Relaxed structures: ZnO

One point defect at a time was put into strained ZnO: O vacancy; Zn vacancy; O interstitial. The perfect cell has 32 atoms. Its lattice was held, and the atoms relaxed.

ZnO (Imm2), under -4.5% of biaxial strain in the (110) plane, relaxed in PBEsol (Quantum ESPRESSO):
{"group": "Imm2", "cell": {"a": 3.078, "b": 3.37, "c": 4.353}, "sites": [["O", "2b", 0, 0.5, 0.7629], ["Zn", "2a", 0, 0, 0.9871]]}

A neutral O vacancy in ZnO (Imm2), under -4.5% of biaxial strain in the (110) plane, 32-atom cell, relaxed in PBEsol (Quantum ESPRESSO):
{"group": "Fmm2", "cell": {"a": 12.313, "b": 13.48, "c": 8.707}, "sites": [["O", "4a", 0, 0, 0.2459], ["O", "8b", 0.25, 0.25, 0.245], ["O", "8c", 0, 0.2477, 0.7425], ["O", "8d", 0.2446, 0, 0.7474], ["O", "16e", 0.1217, 0.124, 0.4998], ["O", "16e", 0.124, 0.1212, 0.989], ["Zn", "8c", 0, 0.114, 0.645], ["Zn", "8c", 0, 0.1255, 0.1307], ["Zn", "8d", 0.1055, 0, 0.8588], ["Zn", "8d", 0.1276, 0, 0.3815], ["Zn", "16e", 0.124, 0.2494, 0.3838], ["Zn", "16e", 0.248, 0.1243, 0.1296]]}

A neutral Zn vacancy in ZnO (Imm2), under -4.5% of biaxial strain in the (110) plane, 32-atom cell, spin-polarized, relaxed in PBEsol (Quantum ESPRESSO):
{"group": "Fmm2", "cell": {"a": 12.313, "b": 13.48, "c": 8.707}, "sites": [["O", "8c", 0, 0.1238, 0.619], ["O", "8c", 0, 0.1348, 0.1226], ["O", "8d", 0.1264, 0, 0.3696], ["O", "8d", 0.1273, 0, 0.8667], ["O", "16e", 0.1261, 0.2487, 0.3677], ["O", "16e", 0.2472, 0.1251, 0.6202], ["Zn", "4a", 0, 0, 0.5048], ["Zn", "8b", 0.25, 0.25, 0.0069], ["Zn", "8c", 0, 0.2481, 0.5038], ["Zn", "8d", 0.2453, 0, 0.0061], ["Zn", "16e", 0.1223, 0.123, 0.7624], ["Zn", "16e", 0.1233, 0.1228, 0.2495]]}

A neutral O interstitial in ZnO (Imm2), under -4.5% of biaxial strain in the (110) plane, 32-atom cell, relaxed in PBEsol (Quantum ESPRESSO):
33
Lattice="-4.3535 -6.1567 0 4.3535 -6.1567 0 4.3535 0 6.7402" pbc="T T T"
O -1.016 -10.789 0.029
O -1.108 -7.736 0.049
O 3.245 -7.686 0.049
Zn 0.121 -6.255 -0.001
Zn 0.121 -3.01 -0.001
Zn 0.194 -9.259 0.058
Zn -4.159 -6.163 0.058
O -2.173 -4.633 0.188
Zn 2.276 -4.633 1.625
Zn -2.115 -7.716 1.708
Zn 2.239 -7.706 1.708
O 1.047 -6.145 1.672
O 1.047 -3.12 1.672
O 0.958 -9.157 1.847
O 5.311 -6.264 1.847
Zn 2.009 -10.789 2.079
Zn 0.043 -6.231 3.316
O 3.199 -4.633 3.316
Zn 0.043 -3.034 3.316
O 3.172 -7.703 3.401
O 3.172 -1.562 3.401
O 3.288 -10.789 3.455
Zn 4.355 -6.18 3.523
Zn 4.355 -3.085 3.523
Zn 1.977 -4.633 4.792
O 5.336 -9.154 5.011
O 0.982 -6.268 5.011
Zn 2.324 -10.789 5.143
Zn 2.279 -7.712 5.111
O 5.474 -6.157 5.086
O 5.474 -3.108 5.086
Zn 2.279 -1.553 5.111
O 3.497 -4.633 6.233
